Al2S2Se (I41md)

Al2S2Se was built from Ga2S2Se (I41md) by replacing Ga by Al.

How was it computed?
The geometry is from r2SCAN (our DFT code, 500 eV cutoff) under symmetry constraints. Single-point runs followed with the hybrid HSE06 (our DFT code). Values from PBEsol (our DFT code) follow a separate relaxation.

Computing times, on virtual CPUs of a shared AMD EPYC server
Method | k-points | One run
r2SCAN (our DFT code) | 6×6×6 | 56 s on 1 CPU
PBEsol (our DFT code) | 6×6×6 | 28 s on 1 CPU
r2SCAN+D4 (our DFT code) | 6×6×6 | 46 s on 1 CPU
sX-LDA (VASP) | 3×3×3 | not given
HSE06 (our DFT code) | 3×3×3 | 60 s on 1 CPU
One run is the wall time to compute the 10-atom cell from scratch, at fixed geometry with those k-points, plus any analysis of its bands, orbitals and charges, which differs between methods.

The formation energy's elemental references include the S8 molecule. For the thermal conductivity, force constants were fitted to randomly displaced supercells, with k-meshes of their own, for the phonons' Boltzmann equation with three-phonon, four-phonon and isotope scattering. The crystal is perfect, ordered and at its 0 K volume, and conduction and scattering by electrons are left out. With r2SCAN or PBEsol, half of about 90 measured crystals came within a fifth and nine in ten within a factor of 2, not counting the softest and most anharmonic, for which no value is given. A random alloy can conduct several times less than an ordered one, and tens of times less if its masses differ widely. A learned potential lacks long-range dipole forces, and is typically 10 to 25% from DFT.

What does the calculation predict?
Method | Band gap (eV) | Formation energy (eV/atom) | Volume per atom (Å³) | Mean lattice thermal conductivity at 300 K (W/(m K))
r2SCAN | 3.36 | −1.185 | 24.56 | 5.54
HSE06 | 3.85 | n/a | n/a | n/a
PBEsol | 2.71 | −0.985 | 23.97 | 3.63

In r2SCAN the gap is indirect; the valence edge is mainly Se p.

What is known of its stability?
At 0 K, r2SCAN finds no imaginary vibration at the zone centre.

Where are the atoms?
{"space_group": "I41md (No. 109)", "abc_angstrom": [6.864, 6.864, 10.429], "angles": [90, 90, 90], "sites": [["S", "8b", 0.2452, 0, 0.7167], ["Al", "8b", 0.2751, 0, 0.4995], ["Se", "4a", 0, 0, 0.3675]]}